Relaxed structures: Ga6AsSb5

In Ga6AsSb5, every Ga atom was replaced by Al or In. Each began in the structure of Ga6AsSb5, and the atoms and the lattice relaxed within its symmetry.

Ga6AsSb5 (P3m1), relaxed in r2SCAN (VASP):
{"group": "P3m1", "cell": {"a": 4.289, "c": 20.968}, "sites": [["As", "1a", 0, 0, 0.2085], ["Ga", "1a", 0, 0, 0.3256], ["Ga", "1a", 0, 0, 0.8348], ["Ga", "1b", "1/3", "2/3", 0.0046], ["Ga", "1b", "1/3", "2/3", 0.4951], ["Ga", "1c", "2/3", "1/3", 0.1748], ["Ga", "1c", "2/3", "1/3", 0.6649], ["Sb", "1a", 0, 0, "17/24"], ["Sb", "1b", "1/3", "2/3", 0.369], ["Sb", "1b", "1/3", "2/3", 0.8781], ["Sb", "1c", "2/3", "1/3", 0.0477], ["Sb", "1c", "2/3", "1/3", 0.5385]]}

Al6AsSb5 (P3m1), relaxed in PBEsol (our DFT code):
{"group": "P3m1", "cell": {"a": 4.3, "c": 21.053}, "sites": [["Al", "1a", 0, 0, 0.325], ["Al", "1a", 0, 0, 0.8349], ["Al", "1b", "1/3", "2/3", 0.0048], ["Al", "1b", "1/3", "2/3", 0.4951], ["Al", "1c", "2/3", "1/3", 0.1748], ["Al", "1c", "2/3", "1/3", 0.665], ["As", "1a", 0, 0, 0.2077], ["Sb", "1a", 0, 0, 0.7086], ["Sb", "1b", "1/3", "2/3", 0.3687], ["Sb", "1b", "1/3", "2/3", 0.8784], ["Sb", "1c", "2/3", "1/3", 0.0483], ["Sb", "1c", "2/3", "1/3", 0.5386]]}

Al6AsSb5 (P3m1), relaxed in r2SCAN (VASP):
{"group": "P3m1", "cell": {"a": 4.316, "c": 21.138}, "sites": [["Al", "1a", 0, 0, 0.3249], ["Al", "1a", 0, 0, 0.8349], ["Al", "1b", "1/3", "2/3", 0.0048], ["Al", "1b", "1/3", "2/3", 0.4951], ["Al", "1c", "2/3", "1/3", 0.1747], ["Al", "1c", "2/3", "1/3", 0.665], ["As", "1a", 0, 0, 0.2081], ["Sb", "1a", 0, 0, 0.7085], ["Sb", "1b", "1/3", "2/3", 0.3687], ["Sb", "1b", "1/3", "2/3", 0.8784], ["Sb", "1c", "2/3", "1/3", 0.0483], ["Sb", "1c", "2/3", "1/3", 0.5386]]}

In6AsSb5 (P3m1), relaxed in PBEsol (our DFT code):
{"group": "P3m1", "cell": {"a": 4.564, "c": 22.321}, "sites": [["As", "1a", 0, 0, 0.2074], ["In", "1a", 0, 0, 0.3257], ["In", "1a", 0, 0, 0.8348], ["In", "1b", "1/3", "2/3", 0.0045], ["In", "1b", "1/3", "2/3", 0.4953], ["In", "1c", "2/3", "1/3", 0.1746], ["In", "1c", "2/3", "1/3", 0.665], ["Sb", "1a", 0, 0, 0.7086], ["Sb", "1b", "1/3", "2/3", 0.3693], ["Sb", "1b", "1/3", "2/3", 0.8782], ["Sb", "1c", "2/3", "1/3", 0.0477], ["Sb", "1c", "2/3", "1/3", 0.5389]]}

Al6AsSb5 (P3m1), held on the lattice of Ga6AsSb5, relaxed in PBEsol (our DFT code):
{"group": "P3m1", "cell": {"a": 4.275, "c": 20.895}, "sites": [["Al", "1a", 0, 0, 0.3249], ["Al", "1a", 0, 0, 0.835], ["Al", "1b", "1/3", "2/3", 0.0049], ["Al", "1b", "1/3", "2/3", 0.495], ["Al", "1c", "2/3", "1/3", 0.175], ["Al", "1c", "2/3", "1/3", 0.665], ["As", "1a", 0, 0, 0.2075], ["Sb", "1a", 0, 0, 0.7086], ["Sb", "1b", "1/3", "2/3", 0.3686], ["Sb", "1b", "1/3", "2/3", 0.8785], ["Sb", "1c", "2/3", "1/3", 0.0484], ["Sb", "1c", "2/3", "1/3", 0.5386]]}

Al6AsSb5 (P3m1), held on the lattice of Ga6AsSb5, relaxed in r2SCAN (VASP):
{"group": "P3m1", "cell": {"a": 4.293, "c": 20.985}, "sites": [["Al", "1a", 0, 0, 0.3248], ["Al", "1a", 0, 0, 0.835], ["Al", "1b", "1/3", "2/3", 0.0049], ["Al", "1b", "1/3", "2/3", 0.4951], ["Al", "1c", "2/3", "1/3", 0.1749], ["Al", "1c", "2/3", "1/3", 0.6651], ["As", "1a", 0, 0, 0.2078], ["Sb", "1a", 0, 0, 0.7085], ["Sb", "1b", "1/3", "2/3", 0.3686], ["Sb", "1b", "1/3", "2/3", 0.8784], ["Sb", "1c", "2/3", "1/3", 0.0483], ["Sb", "1c", "2/3", "1/3", 0.5385]]}
